Relaxed structures: LaYSc2O6

One point defect at a time was put into LaYSc2O6: O vacancy (site 4 of 4); Sc-on-Y antisite; La vacancy. The perfect cell has 40 atoms. Its lattice was held, and the atoms relaxed.

LaYSc2O6 (Pmn21), relaxed in r2SCAN+D3(BJ):
{"group": "Pmn2_1", "cell": {"a": 7.965, "b": 5.751, "c": 5.539}, "sites": [["La", "2a", 0, 0.7057, 0.9901], ["O", "2a", 0, 0.2872, 0.1304], ["O", "2a", 0, 0.7996, 0.4013], ["O", "4b", 0.188, 0.4398, 0.6873], ["O", "4b", 0.1904, 0.9614, 0.7896], ["Sc", "4b", 0.2487, 0.2529, 0.0008], ["Y", "2a", 0, 0.1866, 0.5228]]}

A neutral O vacancy (site 4 of 4) in LaYSc2O6 (Pmn21), 40-atom cell, relaxed in HSE06:
39
Lattice="0 5.7538 5.5411 0 -5.7538 5.5411 7.9941 0 -5.5411" pbc="T T T"
Sc 6.025 -1.45 -2.746
O 5.523 0.219 -1.585
O 5.512 -2.537 -1.044
O 7.99 1.667 -0.722
Y 3.997 -1.087 -0.172
Sc 6.015 -4.302 -0.005
Sc 5.992 1.459 0
La 7.977 4.062 0.066
O 3.997 1.132 0.574
O 1.489 -0.209 1.178
O 6.505 -0.209 1.178
O 6.469 5.535 1.181
O 6.517 -3.217 1.721
O 1.523 2.549 1.738
O 6.471 2.549 1.738
O 3.997 -1.68 2.025
Y 0.014 1.082 2.643
Y 7.98 1.082 2.643
La 3.997 -4.116 2.802
Sc 2.019 -1.463 2.75
Sc 5.975 -1.463 2.75
La 3.997 1.684 2.839
Sc 1.969 4.303 2.795
O 0.013 -1.135 3.339
O 7.981 -1.135 3.339
O 2.482 0.216 3.937
O 5.512 0.216 3.937
O 2.471 -5.535 3.956
O 2.499 -2.534 4.491
O 5.495 -2.534 4.491
O 2.482 3.217 4.497
O 0.004 -4.087 4.82
Y 3.997 -1.062 5.35
Sc 2.002 -4.295 5.541
Sc 1.979 1.452 5.536
La 0.017 -1.691 5.607
O 3.997 1.153 6.063
O 1.525 -0.219 6.722
O 1.477 2.537 7.262

A neutral O vacancy (site 4 of 4) in LaYSc2O6 (Pmn21), 40-atom cell, relaxed in PBEsol:
39
Lattice="0 5.7348 5.5207 0 -5.7348 5.5207 7.9467 0 -5.5207" pbc="T T T"
Sc 5.99 -1.451 -2.734
O 5.491 0.218 -1.578
O 5.477 -2.526 -1.039
O 7.941 1.662 -0.722
Y 3.973 -1.075 -0.175
Sc 5.982 -4.284 -0.006
Sc 5.955 1.458 -0.001
La 7.926 4.046 0.066
O 3.973 1.136 0.576
O 1.478 -0.208 1.174
O 6.469 -0.208 1.174
O 6.417 5.511 1.174
O 6.482 -3.21 1.718
O 1.519 2.539 1.736
O 6.428 2.539 1.736
O 3.973 -1.677 2.011
Y 0.016 1.072 2.634
Y 7.931 1.072 2.634
Sc 2.011 -1.461 2.737
Sc 5.935 -1.461 2.737
La 3.973 -4.102 2.788
La 3.973 1.68 2.836
Sc 1.956 4.284 2.787
O 0.012 -1.136 3.325
O 7.935 -1.136 3.325
O 2.456 -5.517 3.943
O 2.464 0.217 3.92
O 5.483 0.217 3.92
O 2.485 -2.522 4.479
O 5.462 -2.522 4.479
O 2.47 3.208 4.482
O 0.006 -4.073 4.799
Y 3.973 -1.051 5.335
Sc 1.991 -4.276 5.52
Sc 1.965 1.45 5.515
La 0.02 -1.688 5.586
O 3.973 1.158 6.035
O 1.53 -0.224 6.695
O 1.465 2.525 7.239

A neutral O vacancy (site 4 of 4) in LaYSc2O6 (Pmn21), 40-atom cell, relaxed in r2SCAN:
39
Lattice="0 5.7671 5.555 0 -5.7671 5.555 7.9959 0 -5.555" pbc="T T T"
Sc 6.023 -1.459 -2.754
O 5.533 0.22 -1.59
O 5.515 -2.539 -1.042
O 7.992 1.663 -0.72
Y 3.998 -1.082 -0.167
Sc 6.016 -4.307 -0.004
Sc 5.995 1.466 -0.001
La 7.978 4.077 0.061
O 3.998 1.145 0.564
O 1.498 -0.21 1.18
O 6.498 -0.21 1.18
O 6.453 5.543 1.181
O 6.514 -3.229 1.732
O 1.529 2.551 1.747
O 6.467 2.551 1.747
O 3.998 -1.674 2.032
Y 0.014 1.08 2.654
Y 7.982 1.08 2.654
La 3.998 -4.124 2.808
Sc 2.021 -1.469 2.757
Sc 5.975 -1.469 2.757
La 3.998 1.683 2.844
Sc 1.973 4.308 2.801
O 0.012 -1.146 3.336
O 7.984 -1.146 3.336
O 2.472 0.217 3.947
O 5.524 0.217 3.947
O 2.463 -5.547 3.965
O 2.495 -2.536 4.508
O 5.501 -2.536 4.508
O 2.481 3.228 4.513
O 0.004 -4.104 4.835
Y 3.998 -1.059 5.37
Sc 2.001 -4.301 5.554
La 0.018 -1.69 5.616
Sc 1.98 1.46 5.551
O 3.998 1.164 6.072
O 1.542 -0.224 6.735
O 1.482 2.538 7.287

A neutral O vacancy (site 4 of 4) in LaYSc2O6 (Pmn21), 40-atom cell, relaxed in r2SCAN+D3(BJ):
39
Lattice="0 5.7515 5.5394 0 -5.7515 5.5394 7.9652 0 -5.5394" pbc="T T T"
Sc 5.993 -1.457 -2.749
O 5.516 0.221 -1.589
O 5.494 -2.529 -1.036
O 7.961 1.657 -0.717
Y 3.983 -1.077 -0.163
Sc 5.993 -4.294 -0.005
Sc 5.973 1.463 -0.001
La 7.947 4.067 0.06
O 3.983 1.145 0.56
O 1.496 -0.211 1.174
O 6.47 -0.211 1.174
O 6.418 5.523 1.172
O 6.488 -3.224 1.73
O 1.526 2.541 1.745
O 6.439 2.541 1.745
O 3.983 -1.669 2.027
Y 0.014 1.075 2.65
Y 7.951 1.075 2.65
La 3.983 -4.11 2.8
Sc 2.013 -1.465 2.75
Sc 5.952 -1.465 2.75
La 3.983 1.68 2.836
Sc 1.972 4.295 2.791
O 0.01 -1.147 3.322
O 7.955 -1.147 3.322
O 2.456 0.22 3.932
O 5.51 0.22 3.932
O 2.449 -5.53 3.95
O 2.485 -2.526 4.499
O 5.48 -2.526 4.499
O 2.472 3.222 4.503
O 0.004 -4.094 4.822
Y 3.983 -1.055 5.367
Sc 1.993 -4.288 5.538
Sc 1.972 1.458 5.535
La 0.018 -1.685 5.599
O 3.983 1.166 6.051
O 1.548 -0.228 6.711
O 1.477 2.528 7.27

A neutral Sc-on-Y antisite in LaYSc2O6 (Pmn21), 40-atom cell, relaxed in HSE06:
40
Lattice="0 5.7538 5.5411 0 -5.7538 5.5411 7.9941 0 -5.5411" pbc="T T T"
Sc 5.969 -1.442 -2.749
O 7.99 -1.149 -2.205
O 5.482 0.209 -1.589
O 5.429 -2.464 -0.973
O 7.986 -4.082 -0.723
Sc 3.997 -1.12 -0.167
Sc 5.988 -4.281 0.004
Sc 2.001 1.411 -0.002
Sc 5.993 1.411 -0.002
La 7.954 4.059 0.064
O 3.997 1.01 0.555
O 1.424 -0.193 1.19
O 6.57 -0.193 1.19
O 6.445 5.536 1.176
O 6.514 -3.212 1.726
O 1.542 2.528 1.743
O 6.452 2.528 1.743
O 3.997 -1.639 1.876
O 3.997 4.07 2.039
Y 0.006 1.081 2.636
Y 7.988 1.081 2.636
Sc 2.013 -1.442 2.731
Sc 5.981 -1.442 2.731
La 3.997 -4.055 2.84
La 3.997 1.692 2.803
Sc 2.025 4.311 2.793
O 2.491 0.226 3.931
O 5.503 0.226 3.931
O 2.513 -5.545 3.952
O 2.523 -2.548 4.468
O 5.471 -2.548 4.468
O 2.565 3.29 4.568
O 0.008 1.672 4.818
Y 3.997 -1.072 5.418
Sc 2.006 1.473 5.545
La 0.04 -1.695 5.605
O 3.997 1.133 6.108
O 1.549 -0.218 6.717
O 1.48 2.542 7.267
O 0.005 -1.149 8.877

A neutral Sc-on-Y antisite in LaYSc2O6 (Pmn21), 40-atom cell, relaxed in PBEsol:
40
Lattice="0 5.7348 5.5207 0 -5.7348 5.5207 7.9467 0 -5.5207" pbc="T T T"
O 7.943 -1.152 -2.199
O 5.444 0.207 -1.581
O 5.396 -2.455 -0.967
O 7.94 -4.07 -0.722
Sc 3.973 -1.105 -0.172
Sc 5.956 -4.263 0.002
Sc 1.99 1.41 -0.001
Sc 5.957 1.41 -0.001
La 7.904 4.042 0.063
O 3.973 1.012 0.558
O 1.413 -0.194 1.184
O 6.533 -0.194 1.184
O 6.404 5.519 1.173
O 6.475 -3.203 1.722
O 1.532 2.517 1.739
O 6.415 2.517 1.739
O 3.973 -1.631 1.865
O 3.973 4.055 2.028
Y 0.005 1.072 2.627
Y 7.941 1.072 2.627
Sc 2.006 -1.438 2.718
Sc 5.941 -1.438 2.718
La 3.973 -4.038 2.826
La 3.973 1.692 2.796
Sc 2.013 4.293 2.783
Sc 5.934 4.293 2.783
O 2.502 -5.528 3.94
O 2.474 0.224 3.917
O 5.473 0.224 3.917
O 2.508 -2.538 4.453
O 5.439 -2.538 4.453
O 2.551 3.28 4.553
O 0.006 1.665 4.799
Y 3.973 -1.063 5.399
Sc 1.991 1.471 5.523
La 0.043 -1.692 5.584
O 3.973 1.137 6.083
O 1.543 -0.216 6.694
O 1.471 2.532 7.242
O 0.004 -1.152 8.843

A neutral Sc-on-Y antisite in LaYSc2O6 (Pmn21), 40-atom cell, relaxed in r2SCAN:
40
Lattice="0 5.7671 5.555 0 -5.7671 5.555 7.9959 0 -5.555" pbc="T T T"
O 7.992 -1.161 -2.22
O 5.492 0.21 -1.594
O 5.433 -2.465 -0.969
O 7.988 -4.099 -0.722
Sc 3.998 -1.117 -0.166
Sc 5.991 -4.287 0.003
Sc 2 1.418 -0.002
Sc 5.995 1.418 -0.002
La 7.955 4.074 0.059
O 3.998 1.019 0.547
O 1.43 -0.193 1.193
O 6.566 -0.193 1.193
O 6.436 5.549 1.179
O 6.51 -3.224 1.735
O 1.545 2.53 1.753
O 6.451 2.53 1.753
O 3.998 -1.632 1.88
O 3.998 4.085 2.047
Y 0.005 1.079 2.647
Y 7.991 1.079 2.647
Sc 2.016 -1.448 2.736
Sc 5.98 -1.448 2.736
La 3.998 -4.07 2.842
La 3.998 1.69 2.806
Sc 2.026 4.317 2.799
Sc 5.969 4.317 2.799
O 2.483 0.226 3.941
O 5.513 0.226 3.941
O 2.504 -5.557 3.961
O 2.519 -2.551 4.484
O 5.477 -2.551 4.484
O 2.563 3.302 4.586
O 0.008 1.668 4.833
Y 3.998 -1.07 5.436
La 0.041 -1.693 5.614
Sc 2.005 1.481 5.558
O 3.998 1.145 6.113
O 1.56 -0.218 6.734
O 1.486 2.543 7.29
O 0.004 -1.161 8.89

A neutral Sc-on-Y antisite in LaYSc2O6 (Pmn21), 40-atom cell, relaxed in r2SCAN+D3(BJ):
40
Lattice="0 5.7515 5.5394 0 -5.7515 5.5394 7.9652 0 -5.5394" pbc="T T T"
O 7.961 -1.162 -2.217
O 5.473 0.209 -1.59
O 5.414 -2.457 -0.964
O 7.958 -4.089 -0.719
Sc 3.983 -1.107 -0.166
Sc 5.969 -4.273 0.002
Sc 1.992 1.417 -0.002
Sc 5.973 1.417 -0.002
La 7.924 4.064 0.059
O 3.983 1.018 0.545
O 1.428 -0.194 1.187
O 6.537 -0.194 1.187
O 6.407 5.533 1.174
O 6.483 -3.217 1.733
O 1.54 2.522 1.75
O 6.425 2.522 1.75
O 3.983 -1.626 1.875
O 3.983 4.074 2.042
Y 0.005 1.073 2.642
Y 7.96 1.073 2.642
Sc 2.01 -1.446 2.728
Sc 5.955 -1.446 2.728
La 3.983 -4.059 2.832
La 3.983 1.685 2.799
Sc 2.019 4.303 2.792
Sc 5.947 4.303 2.792
O 2.492 -5.542 3.949
O 2.468 0.226 3.928
O 5.497 0.226 3.928
O 2.509 -2.543 4.474
O 5.456 -2.543 4.474
O 2.551 3.295 4.575
O 0.007 1.662 4.821
Y 3.983 -1.065 5.424
Sc 1.996 1.479 5.542
La 0.041 -1.688 5.598
O 3.983 1.146 6.092
O 1.559 -0.218 6.713
O 1.482 2.534 7.273
O 0.004 -1.162 8.862

A neutral La vacancy in LaYSc2O6 (Pmn21), 40-atom cell, spin-polarized, relaxed in HSE06:
39
Lattice="0 5.7538 5.5411 0 -5.7538 5.5411 7.9941 0 -5.5411" pbc="T T T"
O 5.489 0.18 -1.562
O 5.317 -2.605 -1.119
Y 3.938 -1.043 -0.155
Sc 6.023 1.519 -0.075
Sc 6.049 -4.175 -0.017
O 4.034 1.135 0.534
O 1.528 -0.254 1.204
O 6.466 5.499 1.204
O 6.473 -0.099 1.25
O 6.474 2.509 1.744
O 6.343 -3.347 1.856
O 1.651 2.407 1.856
O 4.034 -1.627 2.023
O 3.96 4.126 2.023
Y 0 1.127 2.602
La 3.996 -4.096 2.797
Sc 2.101 -1.472 2.797
Sc 6.035 -1.54 2.76
La 3.998 1.658 2.797
Sc 1.959 4.214 2.76
Sc 5.893 4.282 2.797
O 0 -1.136 3.187
O 2.425 -5.528 3.909
O 5.569 0.226 3.909
O 2.505 0.18 3.979
O 2.677 -2.605 4.422
O 5.564 -2.486 4.523
O 2.43 3.267 4.523
O 0 1.707 4.771
O 0 -4.254 4.885
Y 4.056 -1.043 5.386
Sc 1.945 -4.175 5.524
Sc 1.971 1.519 5.466
La 0 4.148 5.577
O 3.96 1.135 6.075
O 1.521 -0.099 6.791
O 1.52 2.509 7.285
Y 0 1.111 8.276
O 0 -1.173 8.822

A neutral La vacancy in LaYSc2O6 (Pmn21), 40-atom cell, spin-polarized, relaxed in PBEsol:
39
Lattice="0 5.7348 5.5207 0 -5.7348 5.5207 7.9467 0 -5.5207" pbc="T T T"
Sc 5.935 -1.462 -2.713
O 5.5 0.204 -1.571
O 5.285 -2.589 -1.112
Y 3.873 -1.042 -0.113
Sc 6.033 -4.146 -0.012
Sc 5.994 1.467 -0.006
O 3.985 1.193 0.499
O 1.746 -0.304 1.027
O 6.2 5.431 1.027
O 6.372 -0.067 1.314
O 6.455 2.529 1.749
O 6.308 -3.376 1.87
O 1.638 2.359 1.87
O 3.998 -1.665 2.037
O 3.949 4.07 2.037
Sc 6.002 -1.514 2.708
Y 0 1.16 2.734
La 3.982 -4.053 2.807
Sc 2.012 -1.462 2.808
La 3.965 1.681 2.807
O 0 -1.032 2.886
O 2.439 -5.518 3.916
O 2.447 0.204 3.95
O 5.508 0.216 3.916
O 2.662 -2.589 4.409
O 5.516 -2.507 4.495
O 2.431 3.228 4.495
O 0 -4.294 4.847
O 0 1.746 4.824
Y 4.073 -1.042 5.408
Sc 1.914 -4.146 5.509
Sc 1.953 1.467 5.515
La 0 4.117 5.623
O 3.962 1.193 6.02
O 1.574 -0.067 6.835
O 1.492 2.529 7.269
Sc 1.945 -1.514 8.229
Y 0 1.029 8.176
O 0 -1.206 8.831

A neutral La vacancy in LaYSc2O6 (Pmn21), 40-atom cell, spin-polarized, relaxed in r2SCAN:
39
Lattice="0 5.7671 5.555 0 -5.7671 5.555 7.9959 0 -5.555" pbc="T T T"
O 5.507 0.183 -1.569
O 5.321 -2.606 -1.112
Y 3.925 -1.05 -0.138
Sc 6.03 1.504 -0.064
Sc 6.06 -4.172 -0.018
O 4.023 1.154 0.519
O 1.579 -0.259 1.177
O 6.417 5.508 1.177
O 6.451 -0.072 1.286
O 6.471 2.514 1.751
O 6.347 -3.358 1.861
O 1.649 2.409 1.861
O 4.026 -1.636 2.037
O 3.97 4.131 2.037
Y 0 1.126 2.634
La 3.997 -4.105 2.803
Sc 2.071 -1.478 2.822
Sc 6.031 -1.536 2.75
La 3.999 1.662 2.803
Sc 1.965 4.231 2.75
Sc 5.925 4.289 2.822
O 0 -1.119 3.102
O 2.427 -5.543 3.93
O 5.569 0.224 3.93
O 2.489 0.183 3.986
O 2.674 -2.606 4.443
O 5.567 -2.499 4.533
O 2.429 3.268 4.533
O 0 1.718 4.79
O 0 -4.279 4.891
Y 4.071 -1.05 5.417
Sc 1.936 -4.172 5.537
Sc 1.966 1.504 5.491
La 0 4.152 5.595
O 3.973 1.154 6.074
O 1.545 -0.072 6.841
O 1.525 2.514 7.306
Y 0 1.082 8.272
O 0 -1.191 8.848

A neutral La vacancy in LaYSc2O6 (Pmn21), 40-atom cell, spin-polarized, relaxed in r2SCAN+D3(BJ):
39
Lattice="0 5.7515 5.5394 0 -5.7515 5.5394 7.9652 0 -5.5394" pbc="T T T"
O 5.49 0.184 -1.567
O 5.3 -2.596 -1.106
Y 3.912 -1.046 -0.135
Sc 6.008 1.501 -0.063
Sc 6.039 -4.158 -0.017
O 4.006 1.155 0.515
O 1.573 -0.255 1.174
O 6.392 5.497 1.174
O 6.422 -0.081 1.273
O 6.448 2.509 1.746
O 6.324 -3.35 1.858
O 1.641 2.402 1.858
O 4.01 -1.631 2.032
O 3.955 4.12 2.032
Y 0 1.115 2.628
Sc 6.008 -1.533 2.74
Sc 1.957 4.219 2.74
La 3.982 -4.095 2.796
Sc 2.062 -1.477 2.815
La 3.983 1.657 2.796
Sc 5.903 4.274 2.815
O 0 -1.124 3.105
O 2.412 -5.526 3.917
O 5.553 0.225 3.917
O 2.475 0.184 3.972
O 2.665 -2.596 4.433
O 5.546 -2.49 4.522
O 2.419 3.262 4.522
O 0 1.712 4.778
O 0 -4.26 4.874
Y 4.053 -1.046 5.404
Sc 1.926 -4.158 5.523
Sc 1.958 1.501 5.477
La 0 4.139 5.579
O 3.959 1.155 6.054
O 1.543 -0.081 6.812
O 1.518 2.509 7.285
Y 0 1.077 8.247
O 0 -1.187 8.822
